Relaxed structures: Ga4AlAs5

In Ga4AlAs5, every As atom was replaced by N, P or Sb. Each began in the structure of Ga4AlAs5, and the atoms and the lattice relaxed within its symmetry.

Ga4AlAs5 (I-4), relaxed in r2SCAN:
{"group": "I-4", "cell": {"a": 8.964, "c": 5.669}, "sites": [["Al", "2b", 0, 0, 0.5], ["As", "2d", 0, 0.5, 0.75], ["As", "8g", 0.1, 0.1999, 0.2498], ["Ga", "8g", 0.1, 0.6998, 0.0003]]}

Ga4AlN5 (I-4), relaxed in r2SCAN:
{"group": "I-4", "cell": {"a": 7.07, "c": 4.472}, "sites": [["Al", "2b", 0, 0, 0.5], ["Ga", "8g", 0.1006, 0.7011, 0.0003], ["N", "2d", 0, 0.5, 0.75], ["N", "8g", 0.0971, 0.1955, 0.2569]]}

Ga4AlP5 (I-4), relaxed in r2SCAN:
{"group": "I-4", "cell": {"a": 8.629, "c": 5.458}, "sites": [["Al", "2b", 0, 0, 0.5], ["Ga", "8g", 0.1, 0.6997, 0.0001], ["P", "2d", 0, 0.5, 0.75], ["P", "8g", 0.1001, 0.2001, 0.2495]]}

Ga4AlSb5 (I-4), relaxed in r2SCAN:
{"group": "I-4", "cell": {"a": 9.712, "c": 6.142}, "sites": [["Al", "2b", 0, 0, 0.5], ["Ga", "8g", 0.1, 0.6995, 0.0003], ["Sb", "2d", 0, 0.5, 0.75], ["Sb", "8g", 0.1005, 0.2007, 0.2485]]}

Ga4AlP5 (I-4), held on the lattice of Ga4AlAs5, relaxed in r2SCAN:
{"group": "I-4", "cell": {"a": 8.964, "c": 5.669}, "sites": [["Al", "2b", 0, 0, 0.5], ["Ga", "8g", 0.1, 0.6998, 0.0002], ["P", "2d", 0, 0.5, 0.75], ["P", "8g", 0.0999, 0.1998, 0.2501]]}
